Relaxed structures: BiCoS3

A uniaxial stress strained BiCoS3 along [001]. Positive strain is tensile. Indices refer to the conventional cell of the ordered crystal (P4mm). The atoms and the rest of the lattice relaxed, so that the only stress is the imposed one.

BiCoS3 (P4mm), relaxed in PBEsol (VASP) (doubtful):
{"group": "P4mm", "cell": {"a": 4.061, "c": 5.878}, "sites": [["Bi", "1a", 0, 0, 0.0383], ["Co", "1b", 0.5, 0.5, 0.5714], ["S", "1b", 0.5, 0.5, 0.2042], ["S", "2c", 0, 0.5, 0.7073]]}

BiCoS3 (P4mm), -2% uniaxial strain along [001], relaxed in PBEsol (VASP) (doubtful):
{"group": "P4mm", "cell": {"a": 4.1, "c": 5.76}, "sites": [["Bi", "1a", 0, 0, 0.0374], ["Co", "1b", 0.5, 0.5, 0.5757], ["S", "1b", 0.5, 0.5, 0.2021], ["S", "2c", 0, 0.5, 0.7066]]}

BiCoS3 (P4mm), -1% uniaxial strain along [001], relaxed in PBEsol (VASP) (doubtful):
{"group": "P4mm", "cell": {"a": 4.08, "c": 5.819}, "sites": [["Bi", "1a", 0, 0, 0.0377], ["Co", "1b", 0.5, 0.5, 0.5736], ["S", "1b", 0.5, 0.5, 0.2033], ["S", "2c", 0, 0.5, 0.707]]}

BiCoS3 (P4mm), +1% uniaxial strain along [001], relaxed in PBEsol (VASP) (doubtful):
{"group": "P4mm", "cell": {"a": 4.043, "c": 5.937}, "sites": [["Bi", "1a", 0, 0, 0.0389], ["Co", "1b", 0.5, 0.5, 0.5696], ["S", "1b", 0.5, 0.5, 0.205], ["S", "2c", 0, 0.5, 0.7075]]}

BiCoS3 (P4mm), +2% uniaxial strain along [001], relaxed in PBEsol (VASP) (doubtful):
{"group": "P4mm", "cell": {"a": 4.024, "c": 5.996}, "sites": [["Bi", "1a", 0, 0, 0.0399], ["Co", "1b", 0.5, 0.5, 0.5677], ["S", "1b", 0.5, 0.5, 0.2054], ["S", "2c", 0, 0.5, 0.7077]]}

BiCoS3 (P4mm), +2% uniaxial strain along [001], other dimensions held, relaxed in PBEsol (VASP) (doubtful):
{"group": "P4mm", "cell": {"a": 4.061, "c": 5.996}, "sites": [["Bi", "1a", 0, 0, 0.0348], ["Co", "1b", 0.5, 0.5, 0.5708], ["S", "1b", 0.5, 0.5, 0.2084], ["S", "2c", 0, 0.5, 0.7073]]}
